Computed properties of TaW4TiN6 (P-6m2)

TaW4TiN6 was built from TaW4MoN6 (P-6m2; itself made from WN by substitution) by replacing Mo by Ti.

How was it computed?
VASP relaxed the cell in r2SCAN, with PBE PAW potentials (N, Ti_sv, Ta_pv, W_sv), a 520 eV cutoff, Gaussian smearing of 0.1 eV. That geometry also served for the hybrid HSE06 (VASP). A copy was also relaxed with PBEsol (VASP).

Computing times, on virtual CPUs of a shared Intel Xeon server
Method | k-points | One run
r2SCAN (VASP) | 13×13×2 | not given
PBEsol (VASP) | 13×13×2 | not given
MGGAC (VASP) | 13×13×2 | not given
HSE06 (VASP) | 12×12×2 | not given
PBEsol+DMFT (w2dynamics) | 16×16×2 | 7.6 min on 8 CPUs
One run is the wall time to compute the 12-atom cell from scratch, at fixed geometry with those k-points, plus any analysis of its bands, orbitals and charges, which differs between methods. HSE06 (VASP) takes its exact exchange from every second k-point along each axis. DMFT's k-points and times are for primitive cells, which can have fewer atoms, and one run covers its bands and all the iterations of its loop.

HSE06 tends to make a metal's bands too wide and its moments too large, so a GGA is often nearer to measurement. The density of states is a broadened average over interpolated bands, and can be 20% or more from the value at the Fermi level itself.

Where are the atoms?
The crystal is hexagonal (P-6m2). Its primitive cell in extended XYZ format, in Å:
12
Lattice="0 -2.496 1.4411 0 2.496 1.4411 -17.1018 0 0" pbc="T T T"
N -9.989 -0.832 1.441
N -12.761 -0.832 1.441
N -15.625 -0.832 1.441
N -1.477 -0.832 1.441
N -4.341 -0.832 1.441
N -7.112 -0.832 1.441
Ti -8.551 0 0
Ta 0 0 0
W -11.344 0 0
W -14.206 0 0
W -2.895 0 0
W -5.758 0 0

What is known of its stability?
At 0 K, the machine-learned potential MACE-MPA-0 finds no imaginary vibration in a supercell of 48 atoms.

What does the calculation predict?
Property | Method and value
Formation energy (eV/atom) | r2SCAN gives −0.681, PBEsol gives −0.766
Volume per atom (Å³) | r2SCAN gives 10.25, PBEsol gives 10.08
Density of states within 0.4 eV of E_F (states/eV per atom) | r2SCAN gives 0.40, HSE06 gives 0.33, PBEsol gives 0.41

It has no band gap in r2SCAN, and the states at the Fermi level are mainly W d. It has none in HSE06 either. Dynamical mean-field theory (PBEsol+DMFT in w2dynamics; U = 4.6 eV and J = 0.57 eV on Ti d; a static U of 6 eV on N p) describes the paramagnet at 600 K. Such results depend on U and J, and some true Mott insulators stay metals. The paramagnet is a Fermi liquid. It has a mass enhancement of 1.0 and no large unscreened d moment.